Relaxed structures: NaCaAsO4

Biaxial strain was applied to NaCaAsO4 in the (001) plane. Positive strain is tensile. The atoms and the rest of the lattice relaxed, so that the only stress is the imposed one.

NaCaAsO4 (Pnma), +1.5% biaxial strain in the (001) plane, relaxed in PBE:
{"group": "Pnma", "cell": {"a": 11.78, "b": 6.828, "c": 5.245}, "sites": [["As", "4c", 0.0995, 0.25, 0.5662], ["Ca", "4c", 0.218, 0.75, 0.5037], ["Na", "4a", 0, 0, 0], ["O", "4c", 0.0368, 0.75, 0.319], ["O", "4c", 0.1062, 0.25, 0.242], ["O", "8d", 0.1689, 0.0527, 0.7026]]}

NaCaAsO4 (Pnma), +3% biaxial strain in the (001) plane, relaxed in PBE:
{"group": "Pnma", "cell": {"a": 11.954, "b": 6.929, "c": 5.191}, "sites": [["As", "4c", 0.1002, 0.25, 0.5647], ["Ca", "4c", 0.2172, 0.75, 0.5024], ["Na", "4a", 0, 0, 0], ["O", "4c", 0.0349, 0.75, 0.3224], ["O", "4c", 0.1075, 0.25, 0.237], ["O", "8d", 0.169, 0.0548, 0.7005]]}

NaCaAsO4 (Pnma), +4.5% biaxial strain in the (001) plane, relaxed in PBE:
{"group": "Pnma", "cell": {"a": 12.128, "b": 7.03, "c": 5.139}, "sites": [["As", "4c", 0.1008, 0.25, 0.5634], ["Ca", "4c", 0.2168, 0.75, 0.5011], ["Na", "4a", 0, 0, 0], ["O", "4c", 0.0331, 0.75, 0.3257], ["O", "4c", 0.1087, 0.25, 0.2323], ["O", "8d", 0.1691, 0.057, 0.6987]]}

NaCaAsO4 (Pnma), +4.5% biaxial strain in the (001) plane, other dimensions held, relaxed in PBE:
{"group": "Pnma", "cell": {"a": 12.128, "b": 7.03, "c": 5.301}, "sites": [["As", "4c", 0.1015, 0.25, 0.5643], ["Ca", "4c", 0.2174, 0.75, 0.5006], ["Na", "4a", 0, 0, 0], ["O", "4c", 0.0325, 0.75, 0.3273], ["O", "4c", 0.1101, 0.25, 0.2422], ["O", "8d", 0.1693, 0.0572, 0.6986]]}
